Relaxed structures: Cs2Au2Br3Cl3

Biaxial strain was applied to Cs2Au2Br3Cl3 in the (100) plane. Positive strain is tensile. Indices refer to the conventional cell of the ordered crystal (Fmm2). On the tetragonal axes of the simpler crystal in which Cl and Br aren't told apart, (100) is of the type {110}. The atoms and the rest of the lattice relaxed, so that the only stress is the imposed one.

Cs2Au2Br3Cl3 (Fmm2), relaxed in PBE (GPAW) (doubtful):
{"group": "Fmm2", "cell": {"a": 11.039, "b": 11.693, "c": 10.887}, "sites": [["Au", "4a", 0, 0, 0.004], ["Au", "4a", 0, 0, 0.5002], ["Br", "4a", 0, 0, 0.7723], ["Br", "8c", 0, 0.2107, 0.4983], ["Cl", "4a", 0, 0, 0.2248], ["Cl", "8d", 0.2138, 0, 0.0027], ["Cs", "8b", 0.25, 0.25, 0.2483]]}

Cs2Au2Br3Cl3 (Fmm2), -1.2% biaxial strain in the (100) plane, relaxed in PBE (GPAW) (doubtful):
{"group": "Fmm2", "cell": {"a": 11.128, "b": 11.554, "c": 10.757}, "sites": [["Au", "4a", 0, 0, 0.5007], ["Au", "4a", 0, 0, 0.9957], ["Br", "4a", 0, 0, 0.2311], ["Br", "8c", 0, 0.2133, 0.502], ["Cl", "4a", 0, 0, 0.7711], ["Cl", "8d", 0.2121, 0, 0.9972], ["Cs", "8b", 0.25, 0.25, 0.2515]]}

Cs2Au2Br3Cl3 (Fmm2), -2.4% biaxial strain in the (100) plane, relaxed in PBE (GPAW) (doubtful):
{"group": "Fmm2", "cell": {"a": 11.22, "b": 11.414, "c": 10.626}, "sites": [["Au", "4a", 0, 0, 0.0044], ["Au", "4a", 0, 0, 0.4984], ["Br", "4a", 0, 0, 0.765], ["Br", "8c", 0, 0.216, 0.498], ["Cl", "4a", 0, 0, 0.2333], ["Cl", "8d", 0.2105, 0, 0.0027], ["Cs", "8b", 0.25, 0.25, 0.2488]]}

Cs2Au2Br3Cl3 (Fmm2), -3.6% biaxial strain in the (100) plane, relaxed in PBE (GPAW) (doubtful):
{"group": "Fmm2", "cell": {"a": 11.273, "b": 11.329, "c": 10.495}, "sites": [["Au", "4a", 0, 0, 0.5022], ["Au", "4a", 0, 0, 0.9959], ["Br", "4a", 0, 0, 0.2414], ["Br", "8d", 0.2193, 0, 0.5014], ["Cl", "4a", 0, 0, 0.7598], ["Cl", "8c", 0, 0.2087, 0.9982], ["Cs", "8b", 0.25, 0.25, 0.2507]]}

Cs2Au2Br3Cl3 (Fmm2), -3.6% biaxial strain in the (100) plane, other dimensions held, relaxed in PBE (GPAW) (doubtful):
{"group": "Fmm2", "cell": {"a": 11.038, "b": 11.273, "c": 10.495}, "sites": [["Au", "4a", 0, 0, 0.0043], ["Au", "4a", 0, 0, 0.4976], ["Br", "4a", 0, 0, 0.7607], ["Br", "8c", 0, 0.2194, 0.4983], ["Cl", "4a", 0, 0, 0.2381], ["Cl", "8d", 0.2141, 0, 0.0022], ["Cs", "8b", 0.25, 0.25, 0.2491]]}
